Crystal record: CaMgSn2O6 (Amm2)

CaMgSn2O6 was derived from CaSnO3 (Cmcm) by making a 1 + 1 superlattice of Ca and Mg (001) planes (on the ordered crystal's own axes).

Method
The geometry is from HSE06 (our DFT code, 420 eV cutoff) under symmetry constraints. Values from r2SCAN (our DFT code) and the machine-learned potential SevenNet-0+D3(BJ) follow a separate relaxation.

Computing times, on virtual CPUs of a shared AMD EPYC server
Method | k-points | One run
HSE06 (our DFT code) | 8×8×4 | 96 s on 4 CPUs
HSE06 (VASP) | 5×5×2 | not given
r2SCAN (our DFT code) | 8×8×4 | 1.8 min on 1 CPU
TPSS (VASP) | 8×8×4 | not given
TASK (VASP) | 8×8×4 | not given
DD-RSH-CAM (our DFT code) | 5×5×2 | 2 min on 1 CPU
HSE06+BSE (VASP) | 8×8×4 | not given
SevenNet-0+D3(BJ) | n/a | under 1 s on 1 CPU
One run is the wall time to compute the 10-atom cell from scratch, at fixed geometry with those k-points, plus any analysis of its bands, orbitals and charges, which differs between methods. One run of DD-RSH-CAM (our DFT code) leaves out the run for its permittivity. Semilocal runs correct the energies, forces and stresses of HSE06 (VASP) for a coarse k-mesh, and a single run's time leaves them out. The time of a method with +BSE in its name includes its semilocal bands and screening, but not the run whose gap it borrows.

A machine-learned potential finds that this structure, once disturbed, distorts and gains at least 21 meV per atom.

Structure
The crystal is orthorhombic (Amm2). Its primitive cell in POSCAR format:
CaMgSn2O6
1.0
3.0716 0 0
-1.5358 5.0344 0
0 0 7.4566
O Mg Ca Sn
6 1 1 2
Direct
0.9044 0.8089 0.25
0.0769 0.1538 0.75
0.3682 0.7365 0.5524
0.6324 0.2648 0.4336
0.6324 0.2648 0.0664
0.3682 0.7365 0.9476
0.2704 0.5407 0.25
0.7454 0.4907 0.75
0.0009 0.0017 0.0052
0.0009 0.0017 0.4948

Stability
At 0 K, PBEsol in our DFT code finds it unstable against strain.

Properties
Method | Band gap (eV) | Formation energy (eV/atom) | Volume per atom (Å³) | Harmonic-mean electron mass (m_e)
HSE06 | 3.99 | −2.105 | 11.53 | 0.294
r2SCAN | 2.98 | −2.302 | 11.54 | 0.296
SevenNet-0+D3(BJ) | n/a | −2.247 | 11.71 | n/a

In HSE06 the gap is nearly direct; the conduction edge is mainly Sn s and O s. The hybrid DD-RSH-CAM in our DFT code disagrees on the band gap, giving 5.47 eV. Excitons were added by the Bethe-Salpeter equation (HSE06+BSE, in VASP), on r2SCAN bands moved rigidly to the gap of HSE06. The equation's k-mesh and limited bands can put its refractive index 5% off, or 10% near the absorption edge. HSE06's gap is often 1 to 3 eV too narrow in a wide-gap crystal, and about 1 eV in a thin film, which puts the excitons too low by as much, and an index up to 15% too high. In HSE06+BSE, the mean refractive index at 589 nm is 2.03.